Computed properties of BaAg2HfTeS2Se (P1)

This crystal was built from BaAg2SnS3Se (P1) by replacing 33.3% of the S by Te in an ordered pattern, then replacing Sn by Hf.

GPAW relaxed the cell in PBEsol, with GPAW's PBE PAW data sets, plane waves to 550 eV, Gaussian smearing of 0.02 eV. That geometry also served for the hybrid HSE06 (VASP).

Computing times, on virtual CPUs of a shared Intel Xeon server
Method | k-points | One run
PBEsol (GPAW) | 4×5×5 | 4.3 min on 2 CPUs
HSE06 (VASP) | 3×3×3 | not given
One run is the wall time to compute the 8-atom cell from scratch, at fixed geometry with those k-points, plus any analysis of its bands, orbitals and charges, which differs between methods. Semilocal runs correct the energies, forces and stresses of HSE06 (VASP) for a coarse k-mesh, and a single run's time leaves them out.

Spin-orbit coupling is left out of the properties listed below, though the crystal holds Te. The formation energy's elemental references include the S8 molecule. The HSE06 k-mesh is coarse, which can put its gap about 0.05 eV off.

Property | PBEsol | HSE06
Band gap (eV) | 1.57 | 2.37
Formation energy (eV/atom) | −0.971 | n/a
Volume per atom (Å³) | 26.80 | n/a
Harmonic-mean electron mass (m_e) | 0.941 | 0.908

In PBEsol the gap is indirect; the valence edge is mainly Te p, Se p and Ag d. r2SCAN in the program VASP has no result, as its relaxation didn't settle in 14 steps. r2SCAN in the program GPAW has no result, as its relaxation didn't settle in 14 steps.

The crystal is triclinic (P1). Its primitive cell in extended XYZ format, in Å:
8
Lattice="6.7396 -0.1129 0.3331 -1.3412 6.4092 -0.4075 -2.1759 -3.6061 5.0681" pbc="T T T"
Te -0.277 -1.414 2.643
S 1.749 2.478 2.309
S 4.975 1.258 0.83
Se -1.548 1.456 4.491
Ag 3.395 3.137 4.207
Ag 2.568 1.623 0.135
Hf -0.651 2.416 2.339
Ba 3.091 -0.531 2.967